Hexagonal Hf3TiMo2N6 from first principles

This crystal was modelled from HfZrN2 (P-6m2; itself made from HfN by substitution) by replacing Zr by Ti, then replacing 66.7% of the Ti by Mo in an ordered pattern.

How was it computed?
We optimised the atoms and lattice with plane-wave LDA in Quantum ESPRESSO, keeping the symmetry. For comparison we relaxed it with the machine-learned potential PET-MAD-S 1.6.

Computing times, on virtual CPUs of a shared server
Method | k-points | One run
LDA (Quantum ESPRESSO) | 6×7×7 | 2.8 min on 8 CPUs
rSCAN (VASP) | 6×7×7 | not given
PET-MAD-S 1.6 | n/a | under 1 s on 1 CPU
One run is the wall time to compute the 12-atom cell from scratch, at fixed geometry with those k-points, plus any analysis of its bands, orbitals and charges, which differs between methods.

The density of states is a broadened average over interpolated bands, and can be 20% or more from the value at the Fermi level itself.

What does the calculation predict?
Property | Method and value
Formation energy (eV/atom) | LDA gives −1.649, PET-MAD-S 1.6 gives −1.401
Volume per atom (Å³) | LDA gives 10.16, PET-MAD-S 1.6 gives 10.52
Bulk modulus (GPa) | PET-MAD-S 1.6 gives 255
Density of states within 0.4 eV of E_F (states/eV per atom) | LDA gives 0.39

It has no band gap in LDA, and the states at the Fermi level are mainly Hf d and Mo d.

What is known of its stability?
At 0 K, PET-MAD-S 1.6 finds no imaginary vibration at the zone centre. Its LDA energy of mixing from HfTiN2 and HfMoN2 in the P-6m2 structure is −54 meV/atom.

Where are the atoms?
The crystal is hexagonal (P-62m). Its primitive cell in fractional coordinates:
a, b, c = 5.413, 5.1, 5.1 Å; α, β, γ = 60°, 90°, 90°
N 0.7382 0.9997 0
N 0.7382 0.3336 0.3331
N 0.7382 0.6667 0.6669
N 0.2619 0.9997 0
N 0.2619 0.3336 0.3331
N 0.2619 0.6667 0.6669
Mo 0.5 0.3333 0.6667
Mo 0.5 0 0.3333
Ti 0.5 0.6667 0
Hf 0 0.3323 0
Hf 0 0.6667 0.3344
Hf 0 0.0011 0.6656